Relaxed structures: Bi2Sb3GaTe9

Sheets with different numbers of layers were taken from layered Bi2Sb3GaTe9, stacked as in the bulk. Each sheet stands free in vacuum, and its atoms and in-plane lattice relaxed.

Bi2Sb3GaTe9 (Cm), relaxed in rVV10:
{"group": "Cm", "cell": {"a": 20.612, "b": 4.369, "c": 14.341, "beta": 127.54}, "sites": [["Bi", "2a", 0.1346, 0, 0.467], ["Bi", "2a", 0.4682, 0, 0.1318], ["Ga", "2a", 0.2846, 0.5, 0.7835], ["Sb", "2a", 0.0334, 0.5, 0.866], ["Sb", "2a", 0.1946, 0, 0.191], ["Sb", "2a", 0.3666, 0.5, 0.5388], ["Te", "2a", 0.0065, 0, 0.0034], ["Te", "2a", 0.051, 0, 0.7367], ["Te", "2a", 0.1179, 0.5, 0.6044], ["Te", "2a", 0.1702, 0.5, 0.3339], ["Te", "2a", 0.2177, 0.5, 0.064], ["Te", "2a", 0.2863, 0, 0.9148], ["Te", "2a", 0.3351, 0, 0.6848], ["Te", "2a", 0.3867, 0, 0.4128], ["Te", "2a", 0.4465, 0.5, 0.267]]}

Bi2Sb3GaTe9 (Cm), relaxed in r2SCAN+D4:
{"group": "Cm", "cell": {"a": 21.006, "b": 4.255, "c": 14.338, "beta": 129.0}, "sites": [["Bi", "2a", 0.029, 0.5, 0.869], ["Bi", "2a", 0.3636, 0.5, 0.5331], ["Ga", "2a", 0.2117, 0, 0.2203], ["Sb", "2a", 0.1361, 0, 0.461], ["Sb", "2a", 0.3097, 0.5, 0.8079], ["Sb", "2a", 0.4684, 0, 0.1328], ["Te", "2a", 0.0491, 0, 0.7354], ["Te", "2a", 0.1183, 0.5, 0.5843], ["Te", "2a", 0.1658, 0.5, 0.3146], ["Te", "2a", 0.2078, 0.5, 0.0895], ["Te", "2a", 0.2885, 0, 0.9337], ["Te", "2a", 0.3294, 0, 0.6647], ["Te", "2a", 0.3752, 0, 0.3934], ["Te", "2a", 0.4541, 0.5, 0.263], ["Te", "2a", 0.4932, 0.5, 0.9972]]}

A sheet of Bi2Sb3GaTe9 (Cm), 1 layer, relaxed in r2SCAN+D3(BJ):
15
Lattice="4.2288 0 0 -2.1144 11.1791 0 0 0 20.6103" pbc="T T F"
Te 0 2.475 6.537
Te 0 9.916 6.583
Te 2.114 6.052 6.667
Sb 2.114 1.214 8.199
Sb 0 4.888 8.316
Sb 2.114 8.756 8.352
Te 2.114 11.155 10.149
Te 0 7.4 10.241
Te 2.114 3.543 10.485
Bi 0 9.977 12.249
Ga 0 2.752 12.424
Bi 2.114 6.223 12.357
Te 2.114 1.446 13.69
Te 0 4.885 14.06
Te 2.114 8.751 14.07

A sheet of Bi2Sb3GaTe9 (Cm), 1 layer, relaxed in rVV10:
15
Lattice="4.317 0 0 -2.1585 11.3636 0 0 0 20.6103" pbc="T T F"
Te 0 2.52 6.467
Te 0 10.062 6.508
Te 2.158 6.159 6.598
Sb 2.158 1.234 8.153
Sb 0 4.966 8.283
Sb 2.158 8.887 8.299
Te 2.158 11.346 10.148
Te 0 7.521 10.253
Te 2.158 3.605 10.469
Bi 0 10.146 12.273
Bi 2.158 6.327 12.393
Ga 0 2.786 12.497
Te 2.158 1.461 13.778
Te 0 4.985 14.136
Te 2.158 8.904 14.124

A sheet of Bi2Sb3GaTe9 (Cm), 1 layer, relaxed in r2SCAN+D4:
15
Lattice="4.2348 0 0 -2.1174 11.2026 0 0 0 20.6103" pbc="T T F"
Te 0 2.478 6.54
Te 0 9.939 6.584
Te 2.117 6.061 6.667
Sb 2.117 1.215 8.199
Sb 0 4.899 8.316
Sb 2.117 8.775 8.351
Te 2.117 11.173 10.147
Te 0 7.416 10.24
Te 2.117 3.55 10.485
Bi 0 9.999 12.25
Ga 0 2.762 12.427
Bi 2.117 6.237 12.357
Te 2.117 1.45 13.688
Te 0 4.898 14.06
Te 2.117 8.768 14.067

A sheet of Bi2Sb3GaTe9 (Cm), 2 layers, relaxed in r2SCAN+D3(BJ):
30
Lattice="4.2386 0 0 -2.1193 11.2025 0 0 0 30.8226" pbc="T T F"
Te 0 2.49 6.476
Te 0 9.954 6.509
Te 2.119 6.078 6.597
Sb 2.119 1.235 8.135
Sb 0 4.915 8.243
Sb 2.119 8.79 8.265
Te 2.119 11.187 10.081
Te 0 7.442 10.152
Te 2.119 3.551 10.39
Bi 2.119 6.249 12.24
Bi 0 10.015 12.171
Ga 0 2.76 12.326
Te 2.119 1.463 13.613
Te 0 4.911 13.937
Te 2.119 8.758 13.984
Te 0 0.125 16.87
Te 2.119 3.822 16.883
Te 0 7.434 16.959
Sb 0 2.576 18.541
Sb 2.119 6.268 18.62
Sb 0 10.148 18.63
Te 2.119 1.321 20.462
Te 2.119 8.789 20.527
Te 0 4.92 20.768
Bi 0 0.147 22.55
Bi 0 7.602 22.638
Ga 2.119 4.117 22.708
Te 0 2.814 23.969
Te 2.119 6.255 24.333
Te 0 10.118 24.364

A sheet of Bi2Sb3GaTe9 (Cm), 2 layers, relaxed in rVV10:
30
Lattice="4.341 0 0 -2.1705 11.4184 0 0 0 30.8226" pbc="T T F"
Te 0 2.533 6.452
Te 0 10.126 6.476
Te 2.171 6.19 6.579
Sb 2.171 1.255 8.13
Sb 2.171 8.942 8.247
Sb 0 4.995 8.256
Te 2.171 11.402 10.123
Te 0 7.583 10.194
Te 2.171 3.607 10.416
Bi 0 10.211 12.231
Bi 2.171 6.364 12.291
Ga 0 2.792 12.454
Te 2.171 1.458 13.764
Te 0 5.041 14.05
Te 2.171 8.92 14.071
Te 0 0.133 16.748
Te 2.171 3.892 16.791
Te 0 7.602 16.833
Sb 0 2.633 18.479
Sb 2.171 6.397 18.537
Sb 0 10.347 18.535
Te 2.171 1.346 20.435
Te 2.171 8.969 20.497
Te 0 5.035 20.702
Bi 0 0.153 22.547
Bi 0 7.756 22.629
Ga 2.171 4.188 22.729
Te 0 2.868 24.006
Te 2.171 6.399 24.357
Te 0 10.317 24.381

A sheet of Bi2Sb3GaTe9 (Cm), 2 layers, relaxed in r2SCAN+D4:
30
Lattice="4.2447 0 0 -2.1223 11.2256 0 0 0 30.8226" pbc="T T F"
Te 0 2.485 6.438
Te 0 9.968 6.471
Te 2.122 6.075 6.558
Sb 2.122 1.226 8.094
Sb 0 4.913 8.202
Sb 2.122 8.8 8.226
Te 2.122 11.194 10.038
Te 0 7.448 10.114
Te 2.122 3.55 10.356
Bi 0 10.027 12.135
Bi 2.122 6.252 12.205
Ga 0 2.763 12.298
Te 2.122 1.457 13.577
Te 0 4.917 13.907
Te 2.122 8.769 13.947
Te 0 0.133 16.906
Te 2.122 3.839 16.915
Te 0 7.452 16.994
Sb 0 2.59 18.571
Sb 2.122 6.289 18.654
Sb 0 10.18 18.667
Te 2.122 1.33 20.495
Te 2.122 8.815 20.565
Te 0 4.94 20.808
Bi 0 0.158 22.588
Bi 0 7.627 22.678
Ga 2.122 4.139 22.75
Te 0 2.829 24.007
Te 2.122 6.279 24.374
Te 0 10.15 24.4
